Ba2AgIn2O6 (C2/m)

Ba2AgIn2O6 was derived from Ba2AgB2O6 (C2/m) by replacing B by In.

How was it computed?
VASP relaxed the cell in r2SCAN, with PBE PAW potentials (O, Ag, In_d, Ba_sv_GW), a 520 eV cutoff, Gaussian smearing of 0.1 eV. A copy was also relaxed with PBEsol (VASP) and the machine-learned potential SevenNet-l3i5.

Computing times, on virtual CPUs of a shared Intel Xeon server
Method | k-points | One run
r2SCAN (VASP) | 7×7×5 | 3.7 min on 12 CPUs
PBEsol (VASP) | 7×7×5 | 3.4 min on 6 CPUs
MVS (VASP) | 7×7×5 | 15 min on 8 CPUs
LAK (VASP) | 7×7×5 | 9 min on 8 CPUs
SevenNet-l3i5 | n/a | under 1 s on 1 CPU
One run is the wall time to compute the 11-atom cell from scratch, at fixed geometry with those k-points, plus any analysis of its bands, orbitals and charges, which differs between methods.

An atom moved by 0.9 Å as the cell relaxed, so its bonds may not be those that it was built with. The cell's proportions changed by 65% as it relaxed. A machine-learned potential finds that this structure, once disturbed, distorts and gains at least 65 meV per atom. Optical values are for the mean permittivity over polarisations, from direct transitions, broadened by 0.1 eV or more, and lack excitons, local fields and phonons. They have a k-mesh of their own (10×10×8), which can leave them a few per cent off. In tests on transparent crystals, the index at 589 nm was typically 11% too high in PBEsol and 6% too high in r2SCAN. In tests on known crystals, the index and extinction at 193 nm were typically 0.1 off, and at times 0.6.

Where are the atoms?
Monoclinic, C2/m (No. 12), with a = 12.301 Å, b = 6.015 Å, c = 6.196 Å, β = 105.9°
In 4i (0.4641, 0, 0.247)
O 4i (0.3819, 0, 0.512), 8j (0.3845, 0.249, 0.036)
Ag 2a (0, 0, 0)
Ba 4i (0.2304, 0, 0.751)

What does the calculation predict?
Property | Method and value
Formation energy (eV/atom) | r2SCAN gives −1.824, PBEsol gives −1.687, SevenNet-l3i5 gives −1.623
Volume per atom (Å³) | r2SCAN gives 20.05, PBEsol gives 19.72, SevenNet-l3i5 gives 21.12
Reflectance at 589 nm (%) | r2SCAN gives 14.1, PBEsol gives 15.9
Refractive index at 589 nm | r2SCAN gives 2.19, PBEsol gives 2.31
Extinction coefficient at 193 nm | r2SCAN gives 0.61, PBEsol gives 0.80

It has no band gap in r2SCAN, and the states at the Fermi level are mainly Ag d and O p.

What is known of its stability?
At 0 K, SevenNet-l3i5 finds it unstable against strain.